Relaxed structures: GaP

Films of GaP with (10-10) faces were cut to different thicknesses. Each has the bulk's composition, and bare surfaces. The in-plane lattice was held at the bulk's, and all atoms relaxed.

The (10-10) surface of GaP (P63mc), 6.6 Å film, relaxed in PBEsol (VASP):
8
Lattice="3.8305 0 0 0 6.3155 0 0 0 17.4233" pbc="T T F"
P 1.915 5.539 6.268
Ga 1.915 3.407 7.01
Ga 0 6.165 7.479
P 0 2.257 7.63
P 0 5.415 9.793
Ga 0 3.007 9.944
Ga 1.915 0.249 10.413
P 1.915 2.381 11.155

The (10-10) surface of GaP (P63mc), 10.0 Å film, relaxed in PBEsol (VASP):
12
Lattice="3.8305 0 0 0 6.3155 0 0 0 20.7407" pbc="T T F"
P 1.915 5.579 6.279
Ga 1.915 3.446 6.993
Ga 0 6.181 7.508
P 0 2.277 7.603
P 0 5.468 9.781
Ga 0 3.1 9.861
Ga 1.915 6.258 10.88
P 1.915 2.31 10.96
P 1.915 5.435 13.138
Ga 1.915 3.023 13.233
Ga 0 0.288 13.748
P 0 2.421 14.462
